Magnetic moments of Mn4VO8 (C2/m)

The starting structure is that of Mn5O8 (C2/m), with the Mn on one of its sites replaced by V.

Method
VASP relaxed the atoms and the lattice in PBE+U, with PBE PAW potentials (O, V_pv, Mn_pv), a 520 eV cutoff, Gaussian smearing of 0.05 eV, U = 3.25 eV on V d, U = 3.9 eV on Mn d and 5×5×5 k-points along the computed cell's own vectors. r2SCAN was run once at that geometry, with no U, from the same starting spins. The spins are collinear and spin–orbit coupling is left out, so no moment has an orbital part. An atom's moment is the part within a sphere round it, so the atoms' moments needn't add up to the cell's. In a test, such moments on V to Ni lay typically 0.2 to 0.4 μB from measured ordered moments. In a test, a search of spin orders like the one below ended with antiparallel spins for three in four known antiferromagnets, and with parallel ones for seven in eight ferromagnets.

Computing times, on virtual CPUs of a shared Intel Xeon server
Method | k-points | Work | Runs | Total CPU time
PBE+U (VASP) | 5×5×5 | 1 cell of 13 atoms, relaxed | 5 | 3.6 h
r2SCAN (VASP) | 5×5×5 | 1 cell of 13 atoms, fixed geometry | 1 | 31 min
A total includes any relaxation, mostly from another method's geometry, and further runs for band edges, spin states, other properties or references, whose cells and meshes can differ.

The PBE+U formation energy is against the pure elements, each relaxed by the same method but with no U on V or Mn. It includes the fitted corrections of Wang et al. (2021) that the Materials Project uses: −0.687 eV for each O, −1.700 eV for each V and −1.668 eV for each Mn. In a test on known compounds, such values lay typically 0.05 eV per atom from measured enthalpies, and over 0.18 in one case of ten. It doesn't show whether the crystal is stable against other compounds.

Structure
The crystal is monoclinic (C2/m). Its 13-atom cell in POSCAR format:
Mn4VO8
1.0
5.2788 -2.9416 -0.0336
5.2788 2.9416 -0.0336
-1.7143 0 4.6915
O V Mn
8 1 4
Direct
0.6052 0.6052 0.935
0.3948 0.3948 0.065
0.1047 0.1047 0.92
0.8953 0.8953 0.08
0.119 0.6624 0.5995
0.6624 0.119 0.5995
0.881 0.3376 0.4005
0.3376 0.881 0.4005
0 0 0.5
0.7199 0.7199 0.6606
0.2801 0.2801 0.3394
0.2597 0.7403 0
0.7403 0.2597 0

Spin moments in μB, in the same order of atoms:
PBE+U: −0.07 −0.07 −0.06 −0.06 −0.04 −0.04 −0.04 −0.04 1.13 4.58 4.58 3.28 3.28
r2SCAN: 0.02 0.02 0.00 0.00 −0.01 −0.01 −0.01 −0.01 1.22 4.45 4.45 3.12 3.12

Results
Net spin moment of the 13-atom cell: PBE+U gives 17.00 μB, r2SCAN gives 17.00 μB
Formation energy: PBE+U gives −2.078 eV/atom
Volume: PBE+U gives 11.18 Å³ per atom

In PBE+U the state given has parallel spins, and a gap at the computed k-points. Its spins started with sizes of 3 μB on V and 5 μB on Mn. The crystal was first relaxed from a start with parallel spins, and two other patterns of signs were then tried at that geometry. The first state is the one given. The nearest other had antiparallel spins that cancel, and lay 21 meV per atom of Mn or V above it. An order that wasn't tried may lie lower. The relaxation kept the symmetry of the atoms and their starting spins. Any distortions of under 0.02 Å were then averaged out.